Crystal record: CaMg3O12 (C2)

This crystal was modelled from CaO3 (Aea2) by replacing 75% of the Ca by Mg in an ordered pattern.

We optimised the atoms and lattice with plane-wave HSE06 in VASP, keeping the symmetry. For comparison we relaxed it with r2SCAN (VASP), the machine-learned potential MACE-MPA-0+D3(BJ) and PBEsol (VASP).

Computing times, on virtual CPUs of a shared Intel Xeon server
Method | k-points | One run
HSE06 (VASP) | 3×3×3 | 8 min on 16 CPUs
PBEsol (VASP) | 5×5×5 | 3.6 min on 1 CPU
r2SCAN (VASP) | 5×5×5 | 4.4 min on 2 CPUs
HSE06+BSE (VASP) | 4×4×4 | 18 min on 16 CPUs
MACE-MPA-0+D3(BJ) | n/a | under 1 s on 1 CPU
One run is the wall time to compute the 16-atom cell from scratch, at fixed geometry with those k-points, plus any analysis of its bands, orbitals and charges, which differs between methods. Semilocal runs correct the energies, forces and stresses of HSE06 (VASP) for a coarse k-mesh, and a single run's time leaves them out. The time of a method with +BSE in its name includes its semilocal bands and screening, but not the run whose gap it borrows.

The HSE06 k-mesh is coarse, which can put its gap about 0.1 eV off.

The crystal is monoclinic (C2). Its primitive cell in POSCAR format:
CaMg3O12
1.0
0 0 5.355
0.0115 -5.5352 0
5.4621 -2.7778 -2.6775
O Mg Ca
12 3 1
Direct
0.4658 0.9952 0.9848
0.981 0.5048 0.0152
0.218 0.75 0.5
0.6965 0.25 0.5
0.6775 0.7589 0.1518
0.2071 0.2909 0.1095
0.0257 0.7411 0.8482
0.5976 0.2091 0.8905
0.7811 0.161 0.3614
0.2979 0.7169 0.3324
0.9197 0.339 0.6386
0.4655 0.7831 0.6676
0.0145 0.0173 0.9878
0.5267 0.4827 0.0122
0.7384 0.75 0.5
0.2531 0.25 0.5

At 0 K, MACE-MPA-0+D3(BJ) finds no imaginary vibration in a supercell of 32 atoms. Its HSE06 energy of mixing from CaO3 and MgO3 in the Aea2 structure is −4 meV/atom.

Property | HSE06 | r2SCAN | MACE-MPA-0+D3(BJ) | PBEsol
Band gap (eV) | 5.34 | 3.25 | n/a | 2.61
Formation energy (eV/atom) | −1.181 | −1.318 | −1.392 | −1.277
Volume per atom (Å³) | 10.11 | 10.00 | 10.36 | 9.98
Bulk modulus (GPa) | n/a | n/a | 103 | n/a
Harmonic-mean electron mass (m_e) | n/a | 1.637 | n/a | 1.530
Harmonic-mean hole mass (m_e) | n/a | 2.50 | n/a | 2.39

In HSE06 the gap is direct in this ordered cell. Excitons were added by the Bethe-Salpeter equation (HSE06+BSE, in VASP), on r2SCAN bands moved rigidly to the gap of HSE06. A supercell's folded zone can make an indirect gap and its exciton count as direct. In tests, such excitons' binding energies lay 10 to 90% above those of published calculations. The ions are held still. In a polar crystal their screening weakens the real binding, at times severalfold if it is well under 1 eV. In HSE06+BSE, the lowest direct exciton's binding energy is 2.81 eV. The binding energy counts from the smallest direct gap, and that exciton is dark or weak.